Relaxed structures: Ca2ScPd4Ge3

In Ca2ScPd4Ge3, every Pd atom was replaced by Cu or Ag. Each began in the structure of Ca2ScPd4Ge3, and the atoms and the lattice relaxed within its symmetry.

Ca2ScPd4Ge3 (P-4m2), relaxed in PBEsol (our DFT code):
{"group": "P-4m2", "cell": {"a": 4.176, "c": 10.829}, "sites": [["Ca", "2g", 0, 0.5, 0.2651], ["Ge", "1b", 0.5, 0.5, 0], ["Ge", "2g", 0, 0.5, 0.6267], ["Pd", "1c", 0.5, 0.5, 0.5], ["Pd", "1d", 0, 0, 0.5], ["Pd", "2g", 0, 0.5, 0.8509], ["Sc", "1a", 0, 0, 0]]}

Ca2ScPd4Ge3 (P-4m2), relaxed in SCAN+rVV10 (VASP):
{"group": "P-4m2", "cell": {"a": 4.217, "c": 10.628}, "sites": [["Ca", "2g", 0, 0.5, 0.2637], ["Ge", "1b", 0.5, 0.5, 0], ["Ge", "2g", 0, 0.5, 0.624], ["Pd", "1c", 0.5, 0.5, 0.5], ["Pd", "1d", 0, 0, 0.5], ["Pd", "2g", 0, 0.5, 0.851], ["Sc", "1a", 0, 0, 0]]}

Ca2ScPd4Ge3 (P-4m2), relaxed in HSE06 (our DFT code):
{"group": "P-4m2", "cell": {"a": 4.249, "c": 10.777}, "sites": [["Ca", "2g", 0, 0.5, 0.2665], ["Ge", "1b", 0.5, 0.5, 0], ["Ge", "2g", 0, 0.5, 0.6224], ["Pd", "1c", 0.5, 0.5, 0.5], ["Pd", "1d", 0, 0, 0.5], ["Pd", "2g", 0, 0.5, 0.8491], ["Sc", "1a", 0, 0, 0]]}

Ca2ScCu4Ge3 (P-4m2), relaxed in PBEsol (our DFT code) (doubtful: two programs disagree under PBEsol):
{"group": "P-4m2", "cell": {"a": 4.034, "c": 10.809}, "sites": [["Ca", "2g", 0, 0.5, 0.2729], ["Cu", "1c", 0.5, 0.5, 0.5], ["Cu", "1d", 0, 0, 0.5], ["Cu", "2g", 0, 0.5, 0.8476], ["Ge", "1b", 0.5, 0.5, 0], ["Ge", "2g", 0, 0.5, 0.6273], ["Sc", "1a", 0, 0, 0]]}

Ca2ScCu4Ge3 (P-4m2), relaxed in SCAN+rVV10 (VASP):
{"group": "P-4m2", "cell": {"a": 4.062, "c": 10.634}, "sites": [["Ca", "2g", 0, 0.5, 0.2723], ["Cu", "1c", 0.5, 0.5, 0.5], ["Cu", "1d", 0, 0, 0.5], ["Cu", "2g", 0, 0.5, 0.8494], ["Ge", "1b", 0.5, 0.5, 0], ["Ge", "2g", 0, 0.5, 0.6262], ["Sc", "1a", 0, 0, 0]]}

Ca2ScAg4Ge3 (P-4m2), relaxed in PBEsol (our DFT code):
{"group": "P-4m2", "cell": {"a": 4.149, "c": 11.934}, "sites": [["Ag", "1c", 0.5, 0.5, 0.5], ["Ag", "1d", 0, 0, 0.5], ["Ag", "2g", 0, 0.5, 0.8462], ["Ca", "2g", 0, 0.5, 0.2755], ["Ge", "1b", 0.5, 0.5, 0], ["Ge", "2g", 0, 0.5, 0.6352], ["Sc", "1a", 0, 0, 0]]}

Ca2ScAg4Ge3 (P-4m2), relaxed in SCAN+rVV10 (VASP):
{"group": "P-4m2", "cell": {"a": 4.173, "c": 11.784}, "sites": [["Ag", "1c", 0.5, 0.5, 0.5], ["Ag", "1d", 0, 0, 0.5], ["Ag", "2g", 0, 0.5, 0.8463], ["Ca", "2g", 0, 0.5, 0.2727], ["Ge", "1b", 0.5, 0.5, 0], ["Ge", "2g", 0, 0.5, 0.6345], ["Sc", "1a", 0, 0, 0]]}

Ca2ScAg4Ge3 (P-4m2), relaxed in HSE06 (our DFT code):
{"group": "P-4m2", "cell": {"a": 4.191, "c": 12.199}, "sites": [["Ag", "1c", 0.5, 0.5, 0.5], ["Ag", "1d", 0, 0, 0.5], ["Ag", "2g", 0, 0.5, 0.8447], ["Ca", "2g", 0, 0.5, 0.2783], ["Ge", "1b", 0.5, 0.5, 0], ["Ge", "2g", 0, 0.5, 0.6352], ["Sc", "1a", 0, 0, 0]]}

Ca2ScAg4Ge3 (P-4m2), held on the lattice of Ca2ScPd4Ge3, relaxed in r2SCAN (our DFT code):
{"group": "P-4m2", "cell": {"a": 4.219, "c": 10.852}, "sites": [["Ag", "1c", 0.5, 0.5, 0.5], ["Ag", "1d", 0, 0, 0.5], ["Ag", "2g", 0, 0.5, 0.8537], ["Ca", "2g", 0, 0.5, 0.2708], ["Ge", "1b", 0.5, 0.5, 0], ["Ge", "2g", 0, 0.5, 0.6344], ["Sc", "1a", 0, 0, 0]]}

Ca2ScAg4Ge3 (P-4m2), held on the lattice of Ca2ScPd4Ge3, relaxed in PBEsol (our DFT code):
{"group": "P-4m2", "cell": {"a": 4.176, "c": 10.829}, "sites": [["Ag", "1c", 0.5, 0.5, 0.5], ["Ag", "1d", 0, 0, 0.5], ["Ag", "2g", 0, 0.5, 0.8533], ["Ca", "2g", 0, 0.5, 0.2699], ["Ge", "1b", 0.5, 0.5, 0], ["Ge", "2g", 0, 0.5, 0.6341], ["Sc", "1a", 0, 0, 0]]}

Ca2ScAg4Ge3 (P-4m2), held on the lattice of Ca2ScPd4Ge3, relaxed in SCAN+rVV10 (VASP):
{"group": "P-4m2", "cell": {"a": 4.216, "c": 10.633}, "sites": [["Ag", "1c", 0.5, 0.5, 0.5], ["Ag", "1d", 0, 0, 0.5], ["Ag", "2g", 0, 0.5, 0.8541], ["Ca", "2g", 0, 0.5, 0.2688], ["Ge", "1b", 0.5, 0.5, 0], ["Ge", "2g", 0, 0.5, 0.6325], ["Sc", "1a", 0, 0, 0]]}
